Relaxed structures: Sr4PBr5

In Sr4PBr5, a fraction x of the Sr atoms was replaced by Ba. Every composition used one cell of 10 atoms with 4 of these sites, and the atoms and the lattice relaxed.

Sr4PBr5 (C2/m), relaxed in HSE06 (VASP):
{"group": "C2/m", "cell": {"a": 19.338, "b": 4.499, "c": 8.751, "beta": 106.22}, "sites": [["Br", "2c", 0, 0, 0.5], ["Br", "4i", 0.1662, 0.5, 0.3457], ["Br", "4i", 0.1698, 0.5, 0.8674], ["P", "2a", 0, 0, 0], ["Sr", "4i", 0.0002, 0.5, 0.235], ["Sr", "4i", 0.1621, 0, 0.1118]]}

BaSr3PBr5 (Imm2), relaxed in PBEsol (GPAW):
{"group": "Imm2", "cell": {"a": 4.551, "b": 8.374, "c": 17.844}, "sites": [["Ba", "2a", 0, 0, 0.1796], ["Br", "2b", 0, 0.5, 0.9938], ["Br", "4d", 0, 0.2278, 0.6695], ["Br", "4d", 0, 0.2515, 0.3305], ["P", "2a", 0, 0, 0.9997], ["Sr", "2a", 0, 0, 0.8266], ["Sr", "4d", 0, 0.2624, 0.5001]]}

BaSr3PBr5 (Imm2), relaxed in r2SCAN (VASP):
{"group": "Imm2", "cell": {"a": 4.602, "b": 8.483, "c": 18.1}, "sites": [["Ba", "2a", 0, 0, 0.1791], ["Br", "2b", 0, 0.5, 0.9943], ["Br", "4d", 0, 0.229, 0.6688], ["Br", "4d", 0, 0.2516, 0.331], ["P", "2a", 0, 0, 0.9995], ["Sr", "2a", 0, 0, 0.8272], ["Sr", "4d", 0, 0.2631, 0.5]]}

Ba2Sr2PBr5 (Immm), relaxed in PBEsol (GPAW) (doubtful: two programs disagree under PBEsol):
{"group": "Immm", "cell": {"a": 4.587, "b": 8.451, "c": 18.07}, "sites": [["Ba", "4i", 0, 0, 0.1786], ["Br", "2d", 0, 0.5, 0], ["Br", "8l", 0, 0.233, 0.3324], ["P", "2a", 0, 0, 0], ["Sr", "4h", 0, 0.263, 0.5]]}

Ba2Sr2PBr5 (Immm), relaxed in r2SCAN (VASP) (doubtful: two programs disagree under PBEsol):
{"group": "Immm", "cell": {"a": 4.638, "b": 8.562, "c": 18.309}, "sites": [["Ba", "4i", 0, 0, 0.1782], ["Br", "2d", 0, 0.5, 0], ["Br", "8l", 0, 0.2338, 0.3327], ["P", "2a", 0, 0, 0], ["Sr", "4h", 0, 0.2636, 0.5]]}

Ba3SrPBr5 (Imm2), relaxed in PBEsol (GPAW):
{"group": "Imm2", "cell": {"a": 4.705, "b": 18.197, "c": 8.585}, "sites": [["Ba", "2b", 0, 0.5, 0.2472], ["Ba", "4d", 0, 0.1784, 0.0091], ["Br", "2a", 0, 0, 0.4756], ["Br", "4d", 0, 0.3249, 0.2511], ["Br", "4d", 0, 0.3341, 0.7674], ["P", "2a", 0, 0, 0.9964], ["Sr", "2b", 0, 0.5, 0.7257]]}

Ba3SrPBr5 (Imm2), relaxed in r2SCAN (VASP):
{"group": "Imm2", "cell": {"a": 4.754, "b": 18.452, "c": 8.687}, "sites": [["Ba", "2b", 0, 0.5, 0.2485], ["Ba", "4d", 0, 0.1779, 0.0087], ["Br", "2a", 0, 0, 0.4772], ["Br", "4d", 0, 0.3253, 0.2504], ["Br", "4d", 0, 0.3347, 0.7667], ["P", "2a", 0, 0, 0.997], ["Sr", "2b", 0, 0.5, 0.7257]]}

Ba4PBr5 (Immm), relaxed in PBEsol (GPAW) (doubtful: two programs disagree under PBEsol):
{"group": "Immm", "cell": {"a": 4.824, "b": 8.727, "c": 18.311}, "sites": [["Ba", "4h", 0, 0.2591, 0.5], ["Ba", "4i", 0, 0, 0.1792], ["Br", "2d", 0, 0.5, 0], ["Br", "8l", 0, 0.2505, 0.3262], ["P", "2a", 0, 0, 0]]}
